Trigonal PbCdSSe from first principles

The starting structure is that of CdS (P6_3mc), with 1/2 of the S replaced by Se and 1/2 of the Cd replaced by Pb in one ordered arrangement.

How was it computed?
We optimised the atoms and lattice with plane-wave PBEsol in GPAW, keeping the symmetry. We then ran the hybrid HSE06@PBE (GPAW) and LAK (VASP) on the result. For comparison we relaxed it with the machine-learned potential PET-MAD-S 1.6.

Computing times, on virtual CPUs of a shared server
Method | k-points | One run
PBEsol (GPAW) | 8×8×4 | 47 s on 2 CPUs
LAK (VASP) | 8×8×4 | not given
HSE06@PBE (GPAW) | 5×5×2 | 48 s on 2 CPUs
PET-MAD-S 1.6 | n/a | under 1 s on 1 CPU
One run is the wall time to compute the 4-atom cell from scratch, at fixed geometry with those k-points, plus any analysis of its bands, orbitals and charges, which differs between methods.

A machine-learned potential finds that this structure, once disturbed, distorts and gains at least 48 meV per atom. The HSE06@PBE k-mesh misses a band edge, which was reached by a step of 0.28 eV along the PBEsol bands. Spin-orbit coupling is left out of the properties listed below, though the crystal holds Pb. The formation energy's elemental references include the S8 molecule.

Where are the atoms?
The crystal is trigonal (P3m1). Its primitive cell in extended XYZ format, in Å:
4
Lattice="4.3164 0 0 -2.1582 3.7381 0 0 0 7.709" pbc="T T T"
S 0 0 6.493
Se 2.158 1.246 3.096
Cd 0 0 3.945
Pb 2.158 1.246 7.697

Cd has 1 S at 2.55 and 3 Se at 2.63 Å; Pb has 3 S at 2.77 and 1 Se at 3.11 Å.

What does the calculation predict?
Property | Method and value
Band gap (eV) | PBEsol gives 0.91, HSE06@PBE gives 1.56, LAK gives 1.40
Formation energy (eV/atom) | PBEsol gives −0.425, PET-MAD-S 1.6 gives −0.608
Volume per atom (Å³) | PBEsol gives 31.10, PET-MAD-S 1.6 gives 32.12
Harmonic-mean hole mass (m_e) | PBEsol gives 0.66

In PBEsol the gap is indirect; the valence edge is mainly S p and Se p.

What is known of its stability?
At 0 K, PET-MAD-S 1.6 finds it unstable against strain.